Crystal record: Mo2Co4PtGeSi4 (I4mm)

Mo2Co4PtGeSi4 was built from RuCo2GeSi2 (P4mm; itself made from CoSi by substitution) by replacing 50% of the Ge by Pt in an ordered pattern, then replacing Ru by Mo.

The geometry is from PBEsol (VASP, 500 eV cutoff) under symmetry constraints. Single-point runs followed with r2SCAN (VASP). Values from the machine-learned potential MACE-MPA-0 follow a separate relaxation.

Computing times, on virtual CPUs of a shared Intel Xeon server
Method | k-points | One run
PBEsol (VASP) | 8×8×8 | not given
r2SCAN (VASP) | 8×8×8 | not given
MS1 (VASP) | 8×8×8 | not given
MACE-MPA-0 | n/a | under 1 s on 1 CPU
PBEsol+DMFT (w2dynamics) | 10×10×10 | 14 min on 16 CPUs
One run is the wall time to compute the 12-atom cell from scratch, at fixed geometry with those k-points, plus any analysis of its bands, orbitals and charges, which differs between methods. DMFT's k-points and times are for primitive cells, which can have fewer atoms, and one run covers its bands and all the iterations of its loop.

A machine-learned potential finds that this structure, once disturbed, distorts and gains at least 10 meV per atom. Bulk Mo2Co4PtGeSi4 was computed with parallel spins. At its relaxed geometry under PBEsol, one antiparallel start ends about 15 meV per magnetic atom higher, and no other order was tried.

Property | Method and value
Formation energy (eV/atom) | PBEsol gives −0.352, MACE-MPA-0 gives −0.338
Spin moment per atom (μB) | PBEsol gives 0.11, r2SCAN gives 0.34
Volume per atom (Å³) | PBEsol gives 12.07, MACE-MPA-0 gives 12.20
Bulk modulus (GPa) | MACE-MPA-0 gives 244

It has no band gap in PBEsol, and the states at the Fermi level are mainly Co d and Mo d. Dynamical mean-field theory (PBEsol+DMFT in w2dynamics; U = 7.3 eV and J = 0.88 eV on Co d; U = 3.2 eV and J = 0.53 eV on Mo d) describes the paramagnet at 600 K. Such results depend on U and J. The paramagnet is a Fermi liquid. It has a mass enhancement of 1.3 and no large unscreened d moment.

At 0 K, MACE-MPA-0 finds it unstable, with imaginary vibration in a supercell of 48 atoms (down to 70i cm⁻¹).

data_Mo2Co4PtGeSi4
_symmetry_space_group_name_H-M 'I4mm'
_symmetry_Int_Tables_number 107
_cell_length_a 3.948
_cell_length_b 3.948
_cell_length_c 18.583
_cell_angle_alpha 90
_cell_angle_beta 90
_cell_angle_gamma 90
loop_
_atom_site_label
_atom_site_fract_x
_atom_site_fract_y
_atom_site_fract_z
Si1 0 0 0.4179
Si2 0 0 0.9216
Si3 0 0 0.0633
Si4 0 0 0.565
Co1 0 0.5 0.4963
Co2 0 0.5 0.3549
Pt1 0 0 0.2559
Ge1 0 0 0.764
Mo1 0 0.5 0.1548